Relaxed structures: Al2NP

Biaxial strain was applied to Al2NP in the (110) plane. Positive strain is tensile. Indices refer to the conventional cell of the ordered crystal (P-4m2). The atoms and the rest of the lattice relaxed, so that the only stress is the imposed one.

Al2NP (P-4m2), +0.8% biaxial strain in the (110) plane, relaxed in PBE (our DFT code):
{"group": "C222", "cell": {"a": 4.917, "b": 4.993, "c": 4.954}, "sites": [["Al", "4k", 0.25, 0.25, 0.1968], ["N", "2a", 0, 0, 0], ["P", "2c", 0, 0.5, 0.5]]}

Al2NP (P-4m2), +0.8% biaxial strain in the (110) plane, relaxed in PBEsol (GPAW):
{"group": "C222", "cell": {"a": 4.886, "b": 4.963, "c": 4.932}, "sites": [["Al", "4k", 0.25, 0.25, 0.1952], ["N", "2a", 0, 0, 0], ["P", "2c", 0, 0.5, 0.5]]}

Al2NP (P-4m2), +1.6% biaxial strain in the (110) plane, relaxed in PBE (our DFT code):
{"group": "C222", "cell": {"a": 4.881, "b": 5.033, "c": 4.994}, "sites": [["Al", "4k", 0.25, 0.25, 0.1976], ["N", "2a", 0, 0, 0], ["P", "2c", 0, 0.5, 0.5]]}

Al2NP (P-4m2), +1.6% biaxial strain in the (110) plane, relaxed in PBEsol (GPAW):
{"group": "C222", "cell": {"a": 4.847, "b": 5.003, "c": 4.971}, "sites": [["Al", "4k", 0.25, 0.25, 0.1959], ["N", "2a", 0, 0, 0], ["P", "2c", 0, 0.5, 0.5]]}

Al2NP (P-4m2), +2.4% biaxial strain in the (110) plane, relaxed in PBE (our DFT code):
{"group": "C222", "cell": {"a": 4.843, "b": 5.072, "c": 5.033}, "sites": [["Al", "4k", 0.25, 0.25, 0.1983], ["N", "2a", 0, 0, 0], ["P", "2c", 0, 0.5, 0.5]]}

Al2NP (P-4m2), +2.4% biaxial strain in the (110) plane, relaxed in PBEsol (GPAW):
{"group": "C222", "cell": {"a": 4.808, "b": 5.042, "c": 5.01}, "sites": [["Al", "4k", 0.25, 0.25, 0.1966], ["N", "2a", 0, 0, 0], ["P", "2c", 0, 0.5, 0.5]]}

Al2NP (P-4m2), +2.4% biaxial strain in the (110) plane, relaxed in r2SCAN (our DFT code):
{"group": "C222", "cell": {"a": 4.814, "b": 5.041, "c": 5.004}, "sites": [["Al", "4k", 0.25, 0.25, 0.1989], ["N", "2a", 0, 0, 0], ["P", "2c", 0, 0.5, 0.5]]}

Al2NP (P-4m2), +2.4% biaxial strain in the (110) plane, other dimensions held, relaxed in PBE (our DFT code):
{"group": "C222", "cell": {"a": 4.953, "b": 5.072, "c": 5.033}, "sites": [["Al", "4k", 0.25, 0.25, 0.1985], ["N", "2a", 0, 0, 0], ["P", "2c", 0, 0.5, 0.5]]}

Al2NP (P-4m2), +2.4% biaxial strain in the (110) plane, other dimensions held, relaxed in PBEsol (GPAW):
{"group": "C222", "cell": {"a": 4.924, "b": 5.042, "c": 5.01}, "sites": [["Al", "4k", 0.25, 0.25, 0.1969], ["N", "2a", 0, 0, 0], ["P", "2c", 0, 0.5, 0.5]]}
